Relaxed structures: ZrAs

The crystal structure of ZrAs was changed from P63/mmc to rocksalt or zinc blende. The composition was held, and the atoms and the lattice relaxed within each structure's symmetry.

ZrAs (P63/mmc), relaxed in revPBE (GPAW):
{"group": "P6_3/mmc", "cell": {"a": 3.845, "c": 12.987}, "sites": [["As", "2a", 0, 0, 0], ["As", "2d", "1/3", "2/3", 0.75], ["Zr", "4f", "1/3", "2/3", 0.1164]]}

ZrAs (P63/mmc), relaxed in WC (SIESTA):
{"group": "P6_3/mmc", "cell": {"a": 3.797, "c": 12.865}, "sites": [["As", "2a", 0, 0, 0], ["As", "2d", "1/3", "2/3", 0.75], ["Zr", "4f", "1/3", "2/3", 0.1165]]}

ZrAs (Fm-3m), relaxed in PBEsol (VASP):
{"group": "Fm-3m", "cell": {"a": 5.408}, "sites": [["As", "4a", 0, 0, 0], ["Zr", "4b", 0, 0, 0.5]]}

ZrAs (Fm-3m), relaxed in WC (SIESTA):
{"group": "Fm-3m", "cell": {"a": 5.421}, "sites": [["As", "4a", 0, 0, 0], ["Zr", "4b", 0, 0, 0.5]]}

ZrAs (F-43m), relaxed in PBEsol (VASP):
{"group": "F-43m", "cell": {"a": 5.993}, "sites": [["As", "4d", 0.25, 0.25, 0.75], ["Zr", "4a", 0, 0, 0]]}

ZrAs (F-43m), relaxed in revPBE (GPAW):
{"group": "F-43m", "cell": {"a": 6.083}, "sites": [["As", "4d", 0.25, 0.25, 0.75], ["Zr", "4a", 0, 0, 0]]}

ZrAs (F-43m), relaxed in WC (SIESTA):
{"group": "F-43m", "cell": {"a": 5.998}, "sites": [["As", "4d", 0.25, 0.25, 0.75], ["Zr", "4a", 0, 0, 0]]}
